Relaxed structures: TaNbMo2

In TaNbMo2, every Ta atom was replaced by Ti, V or W. Each began in the structure of TaNbMo2, and the atoms and the lattice relaxed within its symmetry.

VNbMo2 (P2/m), held on the lattice of TaNbMo2, relaxed in PBEsol (VASP):
{"group": "P2/m", "cell": {"a": 2.802, "b": 4.456, "c": 5.305, "beta": 99.51}, "sites": [["Mo", "2m", 0.249, 0, 0.2432], ["Nb", "1f", 0, 0.5, 0.5], ["V", "1e", 0.5, 0.5, 0]]}
